Relaxed structures: Ca2Pd4PAs3

One point defect at a time was put into Ca2Pd4PAs3: Ca interstitial; B interstitial. The perfect cell has 40 atoms. Its lattice was held, and the atoms relaxed.

Ca2Pd4PAs3 (P-4m2), relaxed in r2SCAN:
{"group": "P-4m2", "cell": {"a": 4.335, "c": 9.95}, "sites": [["As", "1c", 0.5, 0.5, 0.5], ["As", "2g", 0, 0.5, 0.8643], ["Ca", "2g", 0, 0.5, 0.2537], ["P", "1d", 0, 0, 0.5], ["Pd", "1a", 0, 0, 0], ["Pd", "1b", 0.5, 0.5, 0], ["Pd", "2g", 0, 0.5, 0.6183]]}

Ca2Pd4PAs3 (P-4m2), relaxed in PBEsol:
{"group": "P-4m2", "cell": {"a": 4.284, "c": 9.94}, "sites": [["As", "1c", 0.5, 0.5, 0.5], ["As", "2g", 0, 0.5, 0.8641], ["Ca", "2g", 0, 0.5, 0.2532], ["P", "1d", 0, 0, 0.5], ["Pd", "1a", 0, 0, 0], ["Pd", "1b", 0.5, 0.5, 0], ["Pd", "2g", 0, 0.5, 0.6202]]}

A neutral Ca interstitial in Ca2Pd4PAs3 (P-4m2), 40-atom cell, relaxed in r2SCAN:
41
Lattice="0 8.6707 0 -8.6707 0 0 4.3353 4.3353 9.9501" pbc="T T T"
As -6.5 4.277 1.237
As -6.5 8.729 1.237
As -2.165 4.163 1.345
As -2.165 8.843 1.345
Ca -4.337 2.168 2.424
Ca 0.008 2.168 2.424
Pd -2.165 6.503 2.365
Ca -4.747 6.503 2.497
Ca 0.418 6.503 2.494
Pd -6.5 4.301 3.692
Pd -6.5 8.705 3.692
Pd -2.166 4.236 3.808
Pd -2.166 8.77 3.808
As -6.499 2.168 4.859
P -4.363 4.329 4.882
P 0.033 4.33 4.88
As -6.501 6.503 4.875
As -2.166 6.503 4.886
P -4.363 8.677 4.882
P 0.033 8.676 4.88
As -2.166 2.168 4.972
Pd -4.32 6.503 6.01
Pd -0.01 6.503 6.009
Pd -4.36 10.838 6.027
Pd 0.03 10.838 6.022
Ca 2.17 4.477 7.149
Ca 2.17 8.529 7.149
Ca -2.165 4.346 7.309
Ca -2.165 8.66 7.309
As -4.312 6.503 8.433
As -0.019 6.503 8.432
As -4.081 10.838 8.413
As -0.245 10.838 8.409
Ca 2.171 10.838 9.623
Pd 2.169 6.503 9.671
Pd -4.338 4.41 9.832
Pd 0.007 4.409 9.831
Pd -2.165 6.503 9.795
Pd -4.338 8.596 9.832
Pd 0.007 8.597 9.831
Pd -2.159 10.838 9.938

A neutral Ca interstitial in Ca2Pd4PAs3 (P-4m2), 40-atom cell, relaxed in PBEsol:
41
Lattice="0 8.568 0 -8.568 0 0 4.284 4.284 9.9396" pbc="T T T"
Pd -6.42 6.426 0.018
As -6.424 4.218 1.246
As -6.424 8.634 1.246
As -2.14 4.107 1.324
As -2.14 8.745 1.324
Pd -2.139 6.426 2.324
Ca -4.29 2.142 2.419
Ca 0.012 2.142 2.418
Ca -4.694 6.426 2.504
Ca 0.416 6.426 2.503
Pd -6.423 4.247 3.683
Pd -6.423 8.605 3.683
Pd -2.139 4.179 3.767
Pd -2.139 8.673 3.767
As -2.14 6.426 4.847
As -6.423 2.142 4.875
P -4.304 4.274 4.88
P 0.025 4.274 4.879
As -6.423 6.426 4.877
P -4.304 8.578 4.88
P 0.025 8.578 4.879
As -2.14 2.142 4.968
Pd -4.261 6.426 6.016
Pd -0.018 6.426 6.015
Pd -4.304 10.71 6.053
Pd 0.025 10.71 6.051
Ca 2.145 4.422 7.148
Ca 2.145 8.43 7.148
Ca -2.139 4.304 7.298
Ca -2.139 8.548 7.298
As -4.256 6.426 8.42
As -0.023 6.426 8.42
As -4.014 10.71 8.419
As -0.262 10.71 8.416
Ca 2.145 10.71 9.589
Pd 2.144 6.426 9.656
Pd -4.28 4.352 9.82
Pd 0 4.351 9.819
Pd -2.139 6.426 9.786
Pd -4.28 8.5 9.82
Pd 0 8.501 9.819

A neutral B interstitial in Ca2Pd4PAs3 (P-4m2), 40-atom cell, relaxed in r2SCAN:
41
Lattice="0 8.6707 0 -8.6707 0 0 4.3353 4.3353 9.9501" pbc="T T T"
Pd -4.293 4.408 0.024
Pd -6.401 6.541 0.029
As -2.128 4.108 1.33
As -6.456 4.361 1.319
As -6.67 8.689 1.342
As -1.985 8.784 1.747
Ca -4.259 6.535 2.503
Ca -4.328 2.161 2.557
Ca 0.057 2.18 2.552
Ca 0.037 6.446 2.551
Pd -6.465 4.317 3.744
Pd -2.115 4.281 3.76
Pd -6.502 8.668 3.784
Pd -2.154 8.646 4.108
As -6.482 2.168 4.942
P -4.31 4.256 4.911
P 0.061 4.329 4.943
As -6.51 6.481 4.909
As -2.184 6.381 5.023
P -4.388 8.591 5.032
P 0.068 8.692 5.11
As -2.089 10.884 5.1
Pd -4.372 6.401 6.139
Pd 0.014 6.449 6.114
Pd -4.336 10.779 6.104
Pd 0.087 10.876 6.245
Ca 2.208 4.319 7.273
Ca -2.237 4.319 7.407
Ca -2.18 8.599 7.394
Ca 2.206 8.554 7.375
As -0.061 6.651 8.537
As -4.145 10.687 8.53
As -4.375 6.38 8.591
As 0.096 10.9 8.681
Pd -0.279 4.504 9.796
Pd 2.365 10.493 9.785
Pd 2.027 6.18 9.885
Pd -2.21 6.545 9.929
Pd -4.284 8.533 9.923
B 1.685 12.468 9.937
Pd 4.077 12.756 9.886

A neutral B interstitial in Ca2Pd4PAs3 (P-4m2), 40-atom cell, relaxed in PBEsol:
41
Lattice="0 8.568 0 -8.568 0 0 4.284 4.284 9.9396" pbc="T T T"
Pd -4.238 4.342 0.02
Pd -6.34 6.467 0.024
As -2.101 4.05 1.328
As -6.375 4.316 1.323
As -6.603 8.59 1.339
As -1.961 8.681 1.74
Ca 0.057 2.157 2.55
Ca 0.032 6.365 2.546
Ca -4.206 6.46 2.483
Ca -4.284 2.13 2.55
Pd -2.093 4.229 3.736
Pd -6.387 4.266 3.727
Pd -6.429 8.564 3.758
Pd -2.13 8.54 4.077
As -6.412 2.139 4.94
P -4.258 4.214 4.91
P 0.056 4.267 4.939
As -6.426 6.405 4.906
As -2.157 6.302 5.02
P -4.339 8.494 5.027
P 0.066 8.58 5.099
As -2.07 10.754 5.089
Pd 0.018 6.368 6.126
Pd -4.287 10.656 6.118
Pd -4.319 6.33 6.159
Pd 0.08 10.741 6.255
Ca 2.179 4.265 7.267
Ca -2.202 4.266 7.405
Ca -2.149 8.502 7.382
Ca 2.178 8.46 7.374
As -0.061 6.566 8.526
As -4.102 10.558 8.52
As -4.323 6.301 8.589
As 0.097 10.773 8.673
Pd -0.284 4.454 9.804
Pd 2.341 10.36 9.791
Pd 2.011 6.119 9.876
Pd -2.184 6.477 9.922
Pd -4.224 8.431 9.916
B 1.682 12.335 9.897
Pd 4.041 12.614 9.878
